Crystal record: Na2LiAg3C6 (R32)

Na2LiAg3C6 was modelled from LiAgC2 (P-6m2) by replacing 66.7% of the Li by Na in an ordered pattern.

We optimised the atoms and lattice with plane-wave HSE06 in our DFT code, keeping the symmetry. For comparison we relaxed it with r2SCAN (our DFT code) and r2SCAN+D3(BJ)-ATM+SOC (our DFT code).

Computing times, on virtual CPUs of a shared AMD EPYC server
Method | k-points | One run
HSE06 (our DFT code) | 5×5×5 | 80 s on 4 CPUs
r2SCAN (our DFT code) | 5×5×5 | 61 s on 1 CPU
MGGAC (VASP) | 5×5×5 | not given
r2SCAN+D3(BJ)-ATM+SOC (our DFT code) | 5×5×5 | 72 s on 2 CPUs
One run is the wall time to compute the 12-atom cell from scratch, at fixed geometry with those k-points, plus any analysis of its bands, orbitals and charges, which differs between methods.

The formation energy's elemental references include diamond-cubic C.

The crystal is trigonal (R32). Its primitive cell in POSCAR format:
Na2LiAg3C6
1.0
4.2193 0 5.3115
-2.1097 3.6541 5.3115
-2.1097 -3.6541 5.3115
Li Na C Ag
1 2 6 3
Direct
0 0 0
0.3401 0.3401 0.3401
0.6599 0.6599 0.6599
0.032 0.3488 0.7353
0.3488 0.7353 0.032
0.7353 0.032 0.3488
0.2647 0.6512 0.968
0.6512 0.968 0.2647
0.968 0.2647 0.6512
0.1411 0.5 0.8589
0.5 0.8589 0.1411
0.8589 0.1411 0.5

At 0 K, HSE06 finds no imaginary vibration at the zone centre. In HSE06 it is unstable against its elements.

Band gap (eV): HSE06 gives 3.20, r2SCAN gives 2.26, r2SCAN+D3(BJ)-ATM+SOC gives 2.16
Formation energy (eV/atom): HSE06 gives 0.381, r2SCAN gives 0.330, r2SCAN+D3(BJ)-ATM+SOC gives 0.367
Volume per atom (Å³): HSE06 gives 20.47, r2SCAN gives 19.72, r2SCAN+D3(BJ)-ATM+SOC gives 19.21
Harmonic-mean electron mass (m_e): r2SCAN gives 0.411, r2SCAN+D3(BJ)-ATM+SOC gives 0.401
Harmonic-mean hole mass (m_e): r2SCAN gives 1.57, r2SCAN+D3(BJ)-ATM+SOC gives 1.52

In HSE06 the gap is indirect.